Relaxed structures: CrAl3O6

In CrAl3O6, one Al atom in 12 (site 2 of 3) was replaced by Si, Cd or Sn. All runs used one cell of 40 atoms, in which the atoms and the lattice relaxed.

CrAl3O6 (R3), spin-polarized, relaxed in PBE (VASP):
{"group": "R3", "cell": {"a": 4.867, "c": 13.251}, "sites": [["Al", "3a", 0, 0, 0.1489], ["Al", "3a", 0, 0, 0.6504], ["Al", "3a", 0, 0, 0.8529], ["Cr", "3a", 0, 0, 0.3509], ["O", "9b", 0.0038, 0.6902, 0.2499], ["O", "9b", 0.0134, 0.3063, 0.7526]]}

Si substituting for Al (site 2 of 3) in CrAl3O6 (R3), 1 in 12, spin-polarized, relaxed in PBE (VASP):
{"group": "R3", "cell": {"a": 9.754, "c": 13.228}, "sites": [["Al", "3a", 0, 0, 0.1494], ["Al", "3a", 0, 0, 0.856], ["Al", "9b", 0.1653, 0.8311, 0.1856], ["Al", "9b", 0.1664, 0.8308, 0.4816], ["Al", "9b", 0.1668, 0.8326, 0.9833], ["Cr", "3a", 0, 0, 0.3519], ["Cr", "9b", 0.1665, 0.3349, 0.6864], ["O", "9b", 0.0075, 0.1636, 0.588], ["O", "9b", 0.0139, 0.6758, 0.5801], ["O", "9b", 0.0226, 0.843, 0.085], ["O", "9b", 0.0252, 0.3452, 0.0884], ["O", "9b", 0.1482, 0.1391, 0.7492], ["O", "9b", 0.1562, 0.6781, 0.0855], ["O", "9b", 0.1575, 0.0008, 0.2495], ["O", "9b", 0.163, 0.4872, 0.581], ["Si", "3a", 0, 0, 0.6542]]}

Cd substituting for Al (site 2 of 3) in CrAl3O6 (R3), 1 in 12, spin-polarized, relaxed in PBE (VASP):
{"group": "R3", "cell": {"a": 9.83, "c": 13.387}, "sites": [["Al", "3a", 0, 0, 0.1491], ["Al", "3a", 0, 0, 0.8511], ["Al", "9b", 0.001, 0.4998, 0.6492], ["Al", "9b", 0.0062, 0.503, 0.8519], ["Al", "9b", 0.165, 0.3345, 0.4808], ["Cd", "3a", 0, 0, 0.6325], ["Cr", "3a", 0, 0, 0.3513], ["Cr", "9b", 0.1673, 0.8315, 0.6837], ["O", "9b", 0.0031, 0.6596, 0.2545], ["O", "9b", 0.0031, 0.8405, 0.7627], ["O", "9b", 0.0154, 0.2086, 0.5771], ["O", "9b", 0.0169, 0.336, 0.0815], ["O", "9b", 0.0196, 0.8393, 0.087], ["O", "9b", 0.1552, 0.0049, 0.2496], ["O", "9b", 0.1634, 0.6815, 0.0885], ["O", "9b", 0.1699, 0.4945, 0.5862]]}

Sn substituting for Al (site 2 of 3) in CrAl3O6 (R3), 1 in 12, spin-polarized, relaxed in PBE (VASP):
{"group": "R3", "cell": {"a": 9.848, "c": 13.42}, "sites": [["Al", "3a", 0, 0, 0.1504], ["Al", "3a", 0, 0, 0.8589], ["Al", "9b", 0.0007, 0.4995, 0.1489], ["Al", "9b", 0.0067, 0.5047, 0.8498], ["Al", "9b", 0.1672, 0.8321, 0.983], ["Cr", "3a", 0, 0, 0.3513], ["Cr", "9b", 0.17, 0.3413, 0.6865], ["O", "9b", 0.0092, 0.1878, 0.5778], ["O", "9b", 0.0109, 0.6772, 0.5835], ["O", "9b", 0.0209, 0.3417, 0.0846], ["O", "9b", 0.0263, 0.8465, 0.0868], ["O", "9b", 0.1551, 0.1513, 0.7581], ["O", "9b", 0.1565, 0.0037, 0.2495], ["O", "9b", 0.1585, 0.6797, 0.0861], ["O", "9b", 0.1647, 0.4903, 0.584], ["Sn", "3a", 0, 0, 0.6461]]}
